Orthorhombic Ba3SrZn8Al2Sn6 from first principles

This crystal was modelled from Ba2Zn4AlSn3 (P-4m2) by replacing 25% of the Ba by Sr in an ordered pattern.

How was it computed?
Our DFT code relaxed the cell in r2SCAN, with our DFT code's soft PAW datasets, plane waves to 500 eV, Gaussian smearing of 0.1 eV. A copy was also relaxed with PBEsol (our DFT code).

Computing times, on virtual CPUs of a shared AMD EPYC server
Method | k-points | One run
r2SCAN (our DFT code) | 5×5×5 | 3 min on 2 CPUs
r2SCAN (VASP) | 5×5×5 | not given
PBEsol (our DFT code) | 5×5×5 | 2.8 min on 1 CPU
r2SCAN+SOC (our DFT code) | 5×5×5 | 2.3 min on 6 CPUs
HSE06 (our DFT code) | 5×5×5 | 1.8 min on 16 CPUs
One run is the wall time to compute the 20-atom cell from scratch, at fixed geometry with those k-points, plus any analysis of its bands, orbitals and charges, which differs between methods.

The density of states is a broadened average over interpolated bands, and can be 20% or more from the value at the Fermi level itself.

What does the calculation predict?
Property | Method and value
Formation energy (eV/atom) | r2SCAN gives −0.412, PBEsol gives −0.394
Volume per atom (Å³) | r2SCAN gives 24.26, PBEsol gives 23.47
Density of states within 0.4 eV of E_F (states/eV per atom) | r2SCAN gives 0.24, PBEsol gives 0.26

It has no band gap in r2SCAN. It has none in HSE06 either. With 6×6×6 k-points in place of 5×5×5, r2SCAN gives a density of states within 0.4 eV of E_F of 0.27 states/eV per atom.

What is known of its stability?
At 0 K, the machine-learned potential PET-MAD-S 1.6 finds no imaginary vibration in a supercell of 80 atoms.

Where are the atoms?
data_Ba3SrZn8Al2Sn6
_symmetry_space_group_name_H-M 'Fmm2'
_symmetry_Int_Tables_number 42
_cell_length_a 9.183
_cell_length_b 9.195
_cell_length_c 22.981
_cell_angle_alpha 90
_cell_angle_beta 90
_cell_angle_gamma 90
loop_
_atom_site_label
_atom_site_fract_x
_atom_site_fract_y
_atom_site_fract_z
Al1 0.2514 0 0.0007
Zn1 0 0.2507 0.2495
Zn2 0.2507 0 0.2494
Zn3 0 0 0.4341
Zn4 0 0 0.9345
Zn5 0.25 0.25 0.0664
Sn1 0 0.2509 0.0007
Sn2 0 0 0.3156
Sn3 0 0 0.8157
Sn4 0.25 0.25 0.1833
Sr1 0 0 0.6265
Ba1 0 0 0.1262
Ba2 0.25 0.25 0.3737